Crystal record: CaMnMo2N4 (P-3m1)

This crystal was modelled from MgMnMo2N4 (P-3m1; itself made from MnMoN2 by substitution) by replacing Mg by Ca.

The DFT code relaxed the cell in PBEsol, with the DFT code's soft PAW datasets, plane waves to 420 eV, Gaussian smearing of 0.1 eV. That geometry also served for the hybrid HSE06. A copy was also relaxed with the machine-learned potential PET-OMat-S.

Computing times, on virtual CPUs of a shared Intel Xeon (Granite Rapids) server
Method | k-points | One run
PBEsol | 14×14×3 | 41 s on 1 CPU
HSE06 | 8×8×2 | 3.6 min on 2 CPUs
PET-OMat-S | n/a | under 1 s on 1 CPU
One run is the wall time to compute the 8-atom cell from scratch, at fixed geometry with those k-points, plus any analysis of its bands, orbitals and charges, which differs between methods.

The formation energy's elemental references include antiferromagnetic fcc Mn. The density of states is a broadened average over interpolated bands, and can be 20% or more from the value at the Fermi level itself. Bulk CaMnMo2N4 was computed with parallel spins. At its relaxed geometry under PBEsol, the lower of two antiparallel starts ends within 15 meV per magnetic atom, so the true order is left open.

The crystal is trigonal, P-3m1 (No. 164), with a = 2.901 Å, c = 11.086 Å. Its sites are N 2d (2/3, 1/3, 0.1119), 2d (2/3, 1/3, 0.3478); Ca 1b (0, 0, 1/2); Mn 1a (0, 0, 0); Mo 2c (0, 0, 0.2332).

At 0 K, PET-OMat-S finds no imaginary vibration in a supercell of 32 atoms.

Property | Method and value
Formation energy (eV/atom) | PBEsol gives −0.692, PET-OMat-S gives −0.635
Spin moment per atom (μB) | PBEsol gives 0.30, HSE06 gives 0.62
Volume per atom (Å³) | PBEsol gives 10.10, PET-OMat-S gives 10.51
Bulk modulus (GPa) | PET-OMat-S gives 178
Density of states at E_F (states/eV per atom) | PBEsol gives 0.38

It has no band gap in PBEsol, and the states at the Fermi level are mainly Mn d and Mo d.